Relaxed structures from a DFT study of Ca on C's site in SiC (F-43m)

They can include metastable forms and reference structures, such as a clean host or a free molecule. Learned potentials proposed many of the starting structures, and made any amorphous part.

A periodic cell (C35CaSi36, charge -2), relaxed in r2SCAN:
72
Lattice="0 -4.3567 8.7134 8.7134 0 4.3567 -4.3567 8.7134 0" pbc="T T T"
C -1.099 3.277 1.053
Ca 1.278 1.936 1.278
Si 2.22 -0.242 2.214
Si -2.183 4.351 2.232
Si 0.031 6.497 2.193
Si -0.555 2.67 2.731
C 3.265 1.062 3.248
C 1.066 -1.189 3.339
C -1.103 1.017 3.313
C 1.121 3.314 3.308
C 3.286 5.442 3.281
C -1.091 5.478 3.285
C 1.104 7.602 3.261
Si 4.365 -0.012 4.329
Si 6.55 2.151 4.344
Si 0.01 -0.039 4.369
Si -2.188 2.207 4.386
Si 2.184 2.164 4.354
Si 4.368 4.345 4.36
Si -0.052 4.354 4.386
Si -2.173 6.507 4.395
Si 2.18 6.515 4.367
Si 4.329 8.687 4.354
C 3.283 -1.085 5.398
C 1.096 1.082 5.434
C 5.46 1.081 5.449
C 3.272 3.258 5.43
C 1.089 5.437 5.447
C 3.245 7.566 5.448
C -1.096 3.25 5.517
C -3.261 5.404 5.483
C 5.44 5.431 5.461
Si -0.016 -2.217 6.549
Si 4.388 -2.147 6.526
Si 2.231 -0.002 6.524
Si 6.576 -0.021 6.524
Si 0.002 2.161 6.548
Si 4.36 2.195 6.531
Si 2.174 4.343 6.533
Si 4.335 6.512 6.544
Si -2.193 4.317 6.584
C 1.059 -1.085 7.605
C 5.514 -1.094 7.615
C -1.088 1.058 7.617
C 3.278 1.133 7.608
C -3.272 3.213 7.626
C 1.098 3.244 7.626
C 5.394 3.269 7.642
C -1.05 5.373 7.602
C 3.258 5.418 7.636
Si 2.737 -1.685 8.157
Si 6.545 -2.189 8.71
Si 0.002 0.003 8.709
Si 4.382 0.006 8.656
Si -2.178 2.146 8.713
Si 2.197 2.176 8.708
Si -0.004 4.317 8.714
Si 4.338 4.338 8.733
C 5.423 -3.29 9.78
C 3.322 -1.054 9.83
C 7.625 -1.116 9.815
C 1.121 1.062 9.803
C 5.443 1.083 9.805
C -1.017 3.155 9.786
C 3.26 3.245 9.816
Si 4.366 -2.2 10.884
Si 2.217 0.04 10.909
Si 6.531 -0.018 10.883
Si 4.367 2.164 10.895
Si 2.163 4.336 10.873
C 7.567 -3.296 11.921
C 5.446 -1.107 11.982

A periodic cell (C35CaSi36, charge -2, atomic moments summing to 0.7 μB), relaxed in r2SCAN:
72
Lattice="0 -4.3567 8.7134 8.7134 0 4.3567 -4.3567 8.7134 0" pbc="T T T"
Ca 1.109 1.979 1.102
C -1.103 3.288 1.072
Si 2.196 -0.153 2.195
Si -2.182 4.358 2.238
Si 0.017 6.515 2.185
Si -0.563 2.666 2.758
C 1.068 -1.158 3.307
C -1.121 1.012 3.322
C 3.274 1.061 3.26
C 1.124 3.294 3.29
C 3.283 5.431 3.279
C -1.088 5.484 3.285
C 1.11 7.602 3.266
Si 4.378 -0.01 4.348
Si 0.008 -0.03 4.377
Si -2.195 2.203 4.398
Si 2.19 2.157 4.354
Si 6.547 2.156 4.367
Si 4.366 4.341 4.369
Si -0.048 4.352 4.386
Si -2.172 6.523 4.384
Si 2.172 6.497 4.369
Si 4.347 8.568 4.356
C 3.289 -1.087 5.396
C 1.099 1.08 5.438
C 3.269 3.256 5.432
C 1.09 5.427 5.444
C 5.464 1.079 5.459
C -1.094 3.248 5.514
C -3.256 5.419 5.476
C 5.442 5.426 5.464
C 3.236 7.552 5.454
Si 0.002 -2.207 6.546
Si 4.396 -2.153 6.513
Si 2.243 0.01 6.517
Si 6.565 -0.025 6.527
Si 0.005 2.162 6.543
Si 4.357 2.194 6.528
Si 2.176 4.34 6.527
Si 4.337 6.5 6.546
Si -2.182 4.322 6.568
C 1.077 -1.07 7.606
C 5.516 -1.106 7.62
C -1.091 1.061 7.619
C 3.282 1.136 7.617
C -3.264 3.189 7.603
C 1.1 3.245 7.63
C 5.392 3.27 7.648
C -1.041 5.37 7.593
C 3.26 5.414 7.636
Si 2.764 -1.685 8.146
Si 6.556 -2.194 8.721
Si -0.005 0.03 8.712
Si 4.378 -0.003 8.663
Si -2.174 2.139 8.721
Si 2.198 2.18 8.718
Si 0.007 4.324 8.724
Si 4.338 4.344 8.741
C 5.447 -3.288 9.799
C 3.304 -1.07 9.831
C 7.634 -1.117 9.823
C 1.11 1.072 9.805
C 5.445 1.069 9.8
C -1.051 3.195 9.79
C 3.268 3.246 9.825
Si 4.362 -2.203 10.887
Si 2.21 0.027 10.902
Si 6.533 -0.019 10.88
Si 4.361 2.139 10.876
Si 2.186 4.339 10.893
C 7.629 -3.298 11.989
C 5.453 -1.111 11.986

A periodic cell (C35CaSi36), relaxed in r2SCAN:
72
Lattice="0 -4.3567 8.7134 8.7134 0 4.3567 -4.3567 8.7134 0" pbc="T T T"
C -1.152 3.332 1.015
Ca 1.212 1.189 1.975
Si -2.239 4.41 2.169
Si 0.066 6.496 2.169
Si -0.564 2.756 2.64
Si 2.754 -0.587 2.655
C 3.274 5.432 3.238
C 1.152 7.61 3.25
C 1.08 -1.096 3.287
C -1.097 1.095 3.276
C 3.316 1.082 3.293
C 1.108 3.305 3.296
C -1.088 5.449 3.254
Si 6.53 2.178 4.323
Si 4.359 4.363 4.329
Si 2.21 6.525 4.339
Si -0.001 0.016 4.376
Si 4.415 -0.044 4.377
Si 2.205 2.197 4.398
Si -0.009 4.383 4.396
Si -2.158 6.521 4.398
C 1.101 1.108 5.431
C 5.465 1.097 5.447
C 3.288 3.282 5.436
C -3.268 5.44 5.448
C 1.114 5.46 5.431
C 5.421 5.481 5.427
C 3.26 7.629 5.422
C 3.287 -1.094 5.474
C -1.089 3.267 5.467
Si -0.015 -2.164 6.508
Si 2.192 0.018 6.514
Si 6.552 0.005 6.515
Si 0.001 2.19 6.534
Si 4.361 2.183 6.527
Si -2.178 4.347 6.531
Si 2.195 4.372 6.526
Si 0.037 6.541 6.524
Si 4.343 6.566 6.511
C 1.068 -1.044 7.545
C -1.038 5.428 7.545
C 5.458 -1.078 7.608
C -1.091 1.091 7.6
C 3.274 1.089 7.606
C -3.272 3.244 7.575
C 1.109 3.269 7.605
C 5.4 3.287 7.614
C 3.27 5.47 7.612
Si 2.226 -2.14 8.517
Si 6.535 -2.162 8.692
Si 0.003 0.006 8.677
Si 4.359 -0.009 8.687
Si -2.192 2.184 8.678
Si 2.194 2.179 8.69
Si 6.507 2.214 8.732
Si 0.011 4.362 8.674
Si 4.337 4.375 8.706
C -1.03 3.219 9.724
C 5.443 -3.273 9.77
C 3.269 -1.113 9.774
C 7.616 -1.076 9.778
C 1.114 1.061 9.774
C 5.431 1.09 9.783
C 3.265 3.266 9.78
Si 4.371 -2.186 10.857
Si 2.194 -0.01 10.863
Si 6.527 0.008 10.871
Si 4.349 2.172 10.865
Si 2.185 4.357 10.856
C 7.592 -3.248 11.915
C 5.437 -1.089 11.956
Si 4.339 4.382 12.981

A periodic cell (C35CaSi36, atomic moments summing to 1 μB), relaxed in r2SCAN:
72
Lattice="0 -4.3567 8.7134 8.7134 0 4.3567 -4.3567 8.7134 0" pbc="T T T"
C -1.166 3.306 1.068
Si -0.149 2.201 2.191
Si 2.152 4.347 2.176
Si -2.222 4.361 2.184
Si 0.012 6.492 2.213
Si 2.66 -0.574 2.764
C 1.008 -1.136 3.315
C -1.159 1.089 3.307
C 3.287 1.108 3.283
C 1.061 3.266 3.258
C -1.112 5.392 3.278
C 3.244 5.436 3.261
C 1.113 7.607 3.269
Si 8.528 -0.015 4.33
Si 2.151 2.195 4.339
Si -0.041 0.011 4.359
Si 4.388 -0.023 4.377
Si 6.496 2.196 4.35
Si -0.028 4.327 4.363
Si 4.328 4.366 4.351
Si -2.19 6.479 4.401
Si 2.158 6.506 4.354
C 3.25 -1.091 5.444
C 1.061 1.114 5.414
C 3.248 3.273 5.429
C 1.07 5.429 5.432
C 5.438 1.097 5.462
C -1.122 3.262 5.459
C -3.301 5.426 5.478
C 5.41 5.461 5.453
C 3.194 7.587 5.462
Si -0.042 -2.176 6.534
Si 4.38 -2.163 6.516
Si 2.169 0.057 6.49
Si -0.032 2.181 6.533
Si 4.34 2.206 6.528
Si -2.215 4.342 6.549
Si 2.162 4.351 6.527
Si 4.312 6.533 6.535
Si 6.519 0 6.553
C 5.463 -1.09 7.626
C 1.008 -1.038 7.574
C -1.121 1.101 7.625
C 3.248 1.142 7.609
C -3.312 3.273 7.644
C 1.073 3.255 7.61
C 5.418 3.276 7.629
C -1.077 5.425 7.599
C 3.241 5.434 7.627
Si 2.653 -1.603 8.134
Si 6.528 -2.171 8.707
Si -0.041 0.01 8.717
Si 4.364 0.034 8.678
Si -2.218 2.179 8.718
Si 2.162 2.185 8.711
Si 6.494 2.192 8.73
Si 0.03 4.338 8.695
Si 4.329 4.349 8.717
Ca 1.987 -3.303 9.774
C 5.423 -3.271 9.789
C 3.279 -1.073 9.813
C 7.592 -1.084 9.807
C 1.082 1.07 9.793
C 5.414 1.108 9.812
C -1.072 3.236 9.793
C 3.241 3.266 9.803
Si 4.384 -2.162 10.893
Si 6.509 0.015 10.89
Si 4.325 2.181 10.898
Si 2.15 4.346 10.877
C 7.538 -3.245 11.939
C 5.421 -1.069 11.982

A periodic cell (C35CaSi36, charge +2), relaxed in r2SCAN:
72
Lattice="0 -4.3567 8.7134 8.7134 0 4.3567 -4.3567 8.7134 0" pbc="T T T"
C -1.172 3.303 1.054
Si -0.225 2.175 2.159
Si -2.234 4.365 2.179
Si 0.042 6.473 2.204
Si 2.649 -0.572 2.789
C 1.067 3.198 3.177
C 1.014 -1.144 3.328
C -1.164 1.078 3.303
C 3.299 1.097 3.279
C -1.112 5.402 3.271
C 3.239 5.429 3.256
C 1.111 7.606 3.271
Si 2.156 2.182 4.331
Si 6.475 2.204 4.34
Si -0.03 4.305 4.338
Si 2.16 6.498 4.348
Si -0.042 0.012 4.368
Si 4.407 -0.014 4.385
Si 8.485 0.009 4.365
Si 4.322 4.362 4.352
Si -2.207 6.454 4.421
C 3.243 -1.094 5.444
C 1.054 1.125 5.409
C 3.241 3.263 5.422
C 1.083 5.406 5.409
C 5.436 1.098 5.461
C -1.122 3.269 5.462
C -3.307 5.418 5.483
C 5.402 5.456 5.452
C 3.193 7.596 5.477
Si -0.046 -2.174 6.526
Si 2.15 0.081 6.471
Si -0.035 2.189 6.538
Si 4.34 2.202 6.523
Si 2.167 4.341 6.528
Si 0.044 6.528 6.498
Si 4.316 6.522 6.541
Si 6.498 -0.003 6.555
Si -2.213 4.352 6.557
C 5.449 -1.093 7.628
C 1.012 -1.029 7.559
C -1.126 1.113 7.632
C 3.252 1.122 7.609
C 1.076 3.253 7.615
C 5.414 3.275 7.628
C -1.065 5.428 7.605
C 3.24 5.434 7.626
C -3.311 3.333 7.714
Si 2.646 -1.611 8.096
Si 6.53 -2.174 8.709
Si -0.041 0.019 8.71
Si 4.394 0.064 8.696
Si -2.216 2.183 8.748
Si 2.165 2.182 8.713
Si 6.493 2.205 8.734
Si 0.048 4.335 8.709
Si 4.322 4.348 8.718
Ca 2.043 -3.272 9.804
C 5.437 -3.269 9.794
C 3.292 -1.073 9.761
C 7.589 -1.077 9.808
C 1.084 1.066 9.786
C 5.423 1.129 9.834
C -1.064 3.24 9.835
C 3.244 3.266 9.809
Si 4.405 -2.159 10.881
Si 2.162 -0.016 10.855
Si 6.511 0.022 10.899
Si 4.317 2.197 10.916
Si 2.155 4.348 10.878
C 7.544 -3.233 11.957
C 5.411 -1.063 11.975

A periodic cell (C35CaSi36, charge +4), relaxed in r2SCAN:
72
Lattice="0 -4.3567 8.7134 8.7134 0 4.3567 -4.3567 8.7134 0" pbc="T T T"
Ca 0.207 1.131 1.097
C -1.107 3.29 1.125
Si 2.411 -0.037 2.205
Si -2.254 4.432 2.189
Si 0.033 6.505 2.158
Si -0.462 2.759 2.769
C 1.108 -1.021 3.2
C -1.097 1.116 3.291
C 3.337 1.118 3.292
C 1.138 3.318 3.331
C -1.073 5.449 3.274
C 3.283 5.437 3.261
C 1.086 7.612 3.264
Si 2.13 6.475 4.34
Si 0.039 0.019 4.373
Si 4.377 -0.002 4.378
Si 2.214 2.166 4.389
Si 6.482 2.181 4.367
Si 4.374 4.35 4.354
Si -2.168 6.563 4.354
Si 0.025 4.442 4.453
C 3.286 -1.095 5.449
C -1.062 3.263 5.445
C 3.296 3.272 5.445
C -3.251 5.456 5.432
C 5.442 5.476 5.419
C 3.263 7.625 5.412
C 1.117 1.078 5.462
C 5.449 1.094 5.46
C 1.128 5.457 5.487
Si 0.033 -2.191 6.523
Si 4.397 -2.163 6.531
Si 6.493 0.011 6.539
Si 0.041 2.164 6.548
Si 4.354 2.179 6.542
Si 2.227 4.349 6.55
Si -2.158 4.38 6.507
Si 4.379 6.549 6.515
Si 2.206 -0.016 6.553
C 5.475 -1.091 7.625
C -1.049 1.07 7.629
C 3.292 1.071 7.633
C -3.211 3.209 7.552
C 1.134 3.257 7.614
C 5.442 3.273 7.636
C -1.02 5.413 7.585
C 3.301 5.466 7.614
C 1.108 -1.166 7.697
Si 6.575 -2.171 8.706
Si 2.414 -2.15 8.671
Si 0.034 0.001 8.736
Si 4.393 -0.004 8.699
Si -2.136 2.158 8.703
Si 2.193 2.158 8.702
Si 0.054 4.336 8.68
Si 4.364 4.381 8.714
Si 6.476 2.191 8.782
C 5.454 -3.252 9.771
C 3.341 -1.069 9.824
C 7.667 -1.091 9.8
C 5.479 1.043 9.804
C 1.12 1.07 9.806
C -1.017 3.233 9.761
C 3.284 3.258 9.798
Si 4.37 2.085 10.806
Si 2.114 4.343 10.819
Si 4.409 -2.165 10.899
Si 2.2 -0.002 10.877
Si 6.591 -0.017 10.901
C 7.613 -3.288 11.96
C 5.484 -1.078 11.982
Si 3.936 3.813 12.506

A periodic cell (C35CaSi36, charge -1, atomic moments summing to 0.5 μB), relaxed in r2SCAN:
72
Lattice="0 -4.3567 8.7134 8.7134 0 4.3567 -4.3567 8.7134 0" pbc="T T T"
Ca 1.144 2 1.135
C -1.101 3.292 1.066
Si 2.208 -0.179 2.209
Si -2.184 4.361 2.242
Si 0.023 6.517 2.195
Si -0.562 2.674 2.752
C 1.067 -1.16 3.314
C -1.116 1.019 3.316
C 3.268 1.069 3.252
C 1.123 3.304 3.293
C 3.286 5.44 3.282
C -1.088 5.487 3.285
C 1.109 7.61 3.266
Si 4.373 -0.007 4.339
Si 2.185 2.168 4.349
Si 0.008 -0.028 4.371
Si -2.196 2.207 4.392
Si 6.544 2.162 4.361
Si 4.37 4.345 4.363
Si -0.047 4.356 4.383
Si -2.17 6.525 4.382
Si 2.17 6.507 4.364
Si 4.343 8.576 4.352
C 3.288 -1.079 5.398
C 1.097 1.089 5.434
C 3.272 3.261 5.431
C 1.094 5.433 5.447
C 5.46 1.085 5.458
C -1.094 3.252 5.513
C -3.255 5.421 5.477
C 5.442 5.437 5.461
C 3.236 7.559 5.457
Si 4.397 -2.148 6.52
Si 2.238 0.013 6.522
Si 6.563 -0.022 6.535
Si 0.008 2.17 6.548
Si 4.358 2.201 6.538
Si 2.179 4.342 6.536
Si 0.007 -2.202 6.553
Si -2.18 4.325 6.574
Si 4.338 6.506 6.554
C 1.076 -1.068 7.607
C 5.515 -1.1 7.621
C -1.087 1.066 7.616
C 3.281 1.139 7.616
C -3.26 3.2 7.607
C 1.101 3.25 7.631
C 5.395 3.274 7.647
C -1.042 5.377 7.6
C 3.262 5.419 7.641
Si 2.761 -1.678 8.152
Si 6.554 -2.186 8.715
Si 0 0.029 8.704
Si 4.384 0.004 8.659
Si -2.171 2.144 8.714
Si 2.199 2.186 8.711
Si 0.011 4.329 8.717
Si 4.343 4.344 8.734
C 5.448 -3.283 9.801
C 3.31 -1.059 9.836
C 7.635 -1.115 9.824
C 1.113 1.077 9.806
C 5.446 1.076 9.808
C -1.04 3.193 9.788
C 3.268 3.254 9.825
Si 4.368 -2.194 10.892
Si 2.212 0.037 10.913
Si 6.535 -0.019 10.889
Si 4.366 2.151 10.885
Si 2.187 4.343 10.902
C 7.626 -3.291 11.987
C 5.453 -1.107 11.987

A periodic cell (C35CaSi36, charge -1, atomic moments summing to 1.3 μB), relaxed in r2SCAN:
72
Lattice="0 -4.3567 8.7134 8.7134 0 4.3567 -4.3567 8.7134 0" pbc="T T T"
Ca 1.124 1.963 1.113
C -1.106 3.286 1.085
Si 2.198 -0.159 2.197
Si -2.206 4.384 2.212
Si 0.02 6.516 2.185
Si -0.562 2.661 2.757
C 1.067 -1.158 3.308
C -1.129 1.024 3.324
C 3.267 1.062 3.259
C 1.113 3.291 3.29
C 3.282 5.431 3.278
C -1.086 5.466 3.281
C 1.107 7.603 3.269
Si 4.373 -0.011 4.349
Si 0.005 -0.031 4.376
Si 2.188 2.157 4.356
Si 6.543 2.151 4.366
Si 4.362 4.338 4.365
Si -0.031 4.372 4.406
Si -2.176 6.516 4.384
Si 2.177 6.504 4.365
Si 4.348 8.572 4.356
C 3.283 -1.096 5.409
C 1.089 1.084 5.434
C 3.269 3.252 5.433
C 1.106 5.426 5.444
C 5.46 1.077 5.457
C -1.089 3.25 5.498
C -3.256 5.417 5.473
C 5.434 5.437 5.452
C 3.236 7.558 5.458
Si 0.003 -2.211 6.543
Si 2.224 0.028 6.499
Si 6.555 -0.022 6.524
Si 0.004 2.165 6.545
Si 4.358 2.184 6.524
Si 2.184 4.333 6.532
Si 0.055 6.548 6.497
Si 4.334 6.505 6.547
Si -2.183 4.326 6.56
C 1.083 -1.071 7.606
C 5.501 -1.103 7.627
C -1.089 1.061 7.619
C 3.282 1.119 7.62
C -3.26 3.196 7.602
C 1.101 3.244 7.629
C 5.411 3.262 7.64
C -1.036 5.379 7.588
C 3.264 5.412 7.636
Si 2.76 -1.69 8.141
Si 6.555 -2.199 8.724
Si -0.001 0.034 8.715
Si 4.396 0.016 8.683
Si -2.17 2.146 8.716
Si 2.197 2.179 8.72
Si 0.012 4.324 8.726
Si 4.344 4.343 8.74
Si 6.501 2.189 8.774
C 5.449 -3.29 9.8
C 3.304 -1.073 9.818
C 7.634 -1.118 9.822
C 1.11 1.073 9.805
C 5.445 1.067 9.818
C -1.049 3.196 9.79
C 3.272 3.247 9.821
Si 4.365 -2.208 10.887
Si 2.208 0.036 10.899
Si 6.54 -0.027 10.889
Si 4.357 2.147 10.884
Si 2.188 4.339 10.894
C 7.631 -3.296 11.992
C 5.452 -1.113 11.987

A periodic cell (C35CaSi36, charge +1, atomic moments summing to 0.5 μB), relaxed in r2SCAN:
72
Lattice="0 -4.3567 8.7134 8.7134 0 4.3567 -4.3567 8.7134 0" pbc="T T T"
C -1.168 3.308 1.067
Si -0.162 2.197 2.187
Si -2.228 4.364 2.179
Si 0.036 6.471 2.2
Si 2.641 -0.559 2.783
C 1.063 3.261 3.243
C 1.012 -1.143 3.327
C -1.162 1.084 3.305
C 3.292 1.106 3.284
C -1.117 5.411 3.277
C 3.241 5.432 3.256
C 1.103 7.606 3.268
Si 8.548 -0.007 4.34
Si 2.149 2.202 4.338
Si 6.497 2.197 4.346
Si -0.047 0.013 4.362
Si 4.402 -0.011 4.387
Si -0.026 4.328 4.357
Si 4.326 4.365 4.351
Si -2.213 6.456 4.422
Si 2.162 6.506 4.352
C 3.239 -1.093 5.445
C 1.051 1.125 5.407
C 3.245 3.27 5.43
C 1.075 5.424 5.425
C 5.44 1.1 5.463
C -1.119 3.268 5.456
C -3.309 5.414 5.485
C 5.405 5.459 5.454
C 3.197 7.588 5.463
Si -0.049 -2.18 6.53
Si 6.518 -0.002 6.548
Si 2.147 0.078 6.469
Si -0.037 2.189 6.535
Si 4.341 2.203 6.525
Si 2.163 4.349 6.53
Si 0.04 6.533 6.503
Si 4.311 6.528 6.533
Si -2.216 4.333 6.553
C 5.449 -1.091 7.623
C 1.013 -1.031 7.561
C -1.121 1.106 7.629
C 3.249 1.12 7.607
C -3.308 3.27 7.648
C 1.072 3.255 7.616
C 5.417 3.274 7.628
C -1.075 5.422 7.603
C 3.24 5.435 7.628
Si 2.638 -1.623 8.109
Si 6.527 -2.174 8.707
Si -0.044 0.011 8.714
Si 4.394 0.058 8.69
Si -2.222 2.179 8.729
Si 2.164 2.182 8.71
Si 6.498 2.196 8.728
Si 0.032 4.337 8.71
Si 4.322 4.344 8.716
Ca 1.999 -3.268 9.808
C 5.43 -3.272 9.791
C 3.286 -1.07 9.769
C 7.589 -1.081 9.807
C 1.085 1.064 9.785
C 5.423 1.116 9.819
C -1.073 3.237 9.83
C 3.241 3.261 9.805
Si 4.396 -2.162 10.883
Si 2.156 -0.011 10.876
Si 6.511 0.018 10.895
Si 4.326 2.183 10.903
Si 2.155 4.348 10.88
C 7.544 -3.246 11.945
C 5.417 -1.069 11.978

A periodic cell (C35CaSi36, charge +3, atomic moments summing to 0.4 μB), relaxed in r2SCAN:
72
Lattice="0 -4.3567 8.7134 8.7134 0 4.3567 -4.3567 8.7134 0" pbc="T T T"
C -1.16 3.306 1.057
Si -0.218 2.183 2.168
Si -2.232 4.37 2.174
Si 0.058 6.464 2.195
Si 2.638 -0.57 2.772
C 1.075 3.199 3.18
C 1.03 -1.147 3.332
C -1.157 1.077 3.303
C 3.296 1.08 3.281
C -1.108 5.417 3.27
C 3.245 5.432 3.256
C 1.104 7.609 3.272
Si 2.158 2.18 4.338
Si 6.487 2.207 4.34
Si -0.021 4.309 4.338
Si 2.167 6.497 4.35
Si -0.039 0.013 4.371
Si 4.428 -0.004 4.402
Si 8.488 0 4.357
Si 4.329 4.362 4.351
Si -2.207 6.44 4.435
C 3.253 -1.094 5.445
C 1.051 1.127 5.409
C 3.248 3.259 5.423
C 1.096 5.401 5.407
C 5.452 1.104 5.463
C -1.119 3.276 5.459
C -3.311 5.416 5.483
C 5.406 5.456 5.45
C 3.197 7.595 5.479
Si -0.042 -2.176 6.524
Si 2.151 0.096 6.457
Si -0.033 2.193 6.538
Si 4.349 2.199 6.523
Si 2.177 4.339 6.527
Si 0.067 6.519 6.481
Si 4.321 6.518 6.537
Si 6.506 -0.001 6.555
Si -2.211 4.357 6.552
C 5.439 -1.092 7.626
C 1.03 -1.028 7.559
C -1.119 1.114 7.633
C 3.257 1.108 7.611
C 1.081 3.255 7.616
C 5.421 3.274 7.627
C -1.068 5.447 7.602
C 3.244 5.436 7.625
C -3.299 3.336 7.712
Si 2.644 -1.606 8.112
Si 6.535 -2.176 8.709
Si -0.035 0.023 8.711
Si 4.412 0.074 8.709
Si -2.214 2.177 8.746
Si 2.171 2.181 8.714
Si 6.499 2.205 8.736
Si 0.057 4.343 8.708
Si 4.324 4.345 8.715
Ca 2.026 -3.27 9.797
C 5.442 -3.269 9.792
C 3.293 -1.073 9.765
C 7.595 -1.078 9.806
C 1.093 1.065 9.783
C 5.434 1.131 9.839
C -1.065 3.242 9.836
C 3.249 3.265 9.81
Si 4.415 -2.167 10.882
Si 2.167 -0.01 10.86
Si 6.519 0.02 10.901
Si 4.324 2.196 10.916
Si 2.159 4.351 10.875
C 7.55 -3.235 11.957
C 5.416 -1.067 11.975

A periodic cell (C35CaSi36, charge +4), relaxed in r2SCAN:
72
Lattice="0 -4.3567 8.7134 8.7134 0 4.3567 -4.3567 8.7134 0" pbc="T T T"
Ca 1.601 1.063 1.112
C -1.127 3.292 1.051
Si -2.24 4.389 2.189
Si 0.041 6.484 2.187
Si -0.367 2.519 2.492
Si 2.655 -0.541 2.733
C 1.11 3.256 3.246
C 1.037 -1.123 3.311
C -1.114 1.082 3.286
C 3.274 1.103 3.27
C -1.103 5.424 3.273
C 3.255 5.424 3.256
C 1.106 7.613 3.267
Si 4.34 4.343 4.35
Si 2.15 6.481 4.34
Si -0.013 0.01 4.383
Si 4.407 -0.005 4.394
Si 2.176 2.185 4.369
Si 6.495 2.188 4.351
Si -0.027 4.361 4.391
Si -2.194 6.474 4.421
C 1.063 1.125 5.425
C 3.256 3.267 5.439
C 1.092 5.423 5.443
C 5.416 5.451 5.44
C 3.258 -1.089 5.455
C 5.449 1.102 5.457
C -1.11 3.275 5.47
C -3.295 5.426 5.471
C 3.238 7.608 5.478
Si -0.018 -2.169 6.511
Si 6.519 0.019 6.536
Si 2.167 0.082 6.477
Si 4.349 2.198 6.529
Si 2.18 4.341 6.546
Si -2.202 4.362 6.536
Si 0.054 6.547 6.508
Si 4.342 6.511 6.546
Si -0.021 2.191 6.551
C 5.467 -1.081 7.62
C 1.037 -1.044 7.576
C -1.109 1.099 7.63
C 3.261 1.11 7.616
C 1.074 3.267 7.624
C 5.424 3.274 7.628
C -1.095 5.431 7.629
C 3.256 5.442 7.623
C -3.268 3.276 7.65
Si 2.628 -1.653 8.169
Si 6.547 -2.172 8.706
Si -0.014 0.031 8.703
Si 4.401 0.05 8.687
Si -2.195 2.155 8.732
Si 2.165 2.186 8.702
Si 0.026 4.355 8.714
Si 4.331 4.355 8.712
Si 6.486 2.217 8.757
C 5.442 -3.258 9.785
C 3.271 -1.093 9.789
C 7.61 -1.08 9.803
C 1.092 1.077 9.788
C 5.445 1.094 9.819
C -1.09 3.261 9.802
C 3.254 3.261 9.796
Si 2.141 4.345 10.842
Si 4.388 -2.178 10.88
Si 2.174 0.009 10.864
Si 6.533 -0.003 10.905
Si 4.319 2.148 10.863
C 7.586 -3.235 11.963
C 5.43 -1.088 11.975
Si 3.985 4.048 12.755

A periodic cell (C35CaSi36, charge +4), relaxed in r2SCAN:
72
Lattice="0 -4.3567 8.7134 8.7134 0 4.3567 -4.3567 8.7134 0" pbc="T T T"
C -1.122 3.296 1.053
Ca 1.529 1.289 1.289
Si -2.238 4.4 2.191
Si 0.05 6.49 2.19
Si -0.437 2.581 2.561
Si 2.637 -0.531 2.686
C 1.114 3.253 3.245
C 1.042 -1.12 3.316
C -1.112 1.079 3.295
C 3.276 1.099 3.267
C -1.094 5.433 3.274
C 3.265 5.429 3.26
C 1.114 7.616 3.271
Si 2.162 6.491 4.342
Si -0.009 0.009 4.391
Si 4.408 -0.008 4.392
Si 2.183 2.185 4.378
Si 6.504 2.186 4.357
Si 4.348 4.346 4.353
Si -0.019 4.368 4.396
Si -2.184 6.486 4.421
C 1.072 1.123 5.432
C 3.265 3.268 5.44
C 1.106 5.426 5.444
C 5.422 5.458 5.442
C 3.268 -1.088 5.46
C 5.453 1.102 5.459
C -1.1 3.274 5.474
C -3.282 5.43 5.471
C 3.254 7.616 5.48
Si -0.005 -2.171 6.517
Si 6.526 0.02 6.538
Si 2.178 0.08 6.485
Si 4.356 2.197 6.532
Si 2.19 4.341 6.55
Si -2.192 4.362 6.54
Si 0.068 6.546 6.506
Si 4.348 6.515 6.55
Si -0.012 2.192 6.557
C 1.05 -1.05 7.588
C 5.476 -1.082 7.623
C -1.1 1.097 7.632
C 3.269 1.111 7.62
C -3.256 3.266 7.639
C 1.086 3.267 7.627
C 5.429 3.276 7.631
C -1.077 5.422 7.623
C 3.264 5.443 7.627
Si 2.646 -1.676 8.159
Si 6.556 -2.171 8.712
Si -0.005 0.033 8.707
Si 4.407 0.049 8.689
Si -2.186 2.159 8.728
Si 2.176 2.189 8.706
Si 0.03 4.354 8.716
Si 4.34 4.36 8.718
Si 6.487 2.215 8.768
C 5.453 -3.261 9.79
C 3.276 -1.094 9.787
C 7.619 -1.082 9.812
C 1.1 1.08 9.791
C 5.448 1.091 9.824
C -1.076 3.255 9.789
C 3.263 3.264 9.801
Si 4.402 -2.179 10.882
Si 2.182 0.02 10.869
Si 6.54 -0.004 10.909
Si 4.327 2.151 10.865
Si 2.155 4.345 10.854
C 7.607 -3.237 11.977
C 5.438 -1.089 11.981
Si 4.044 4.072 12.787
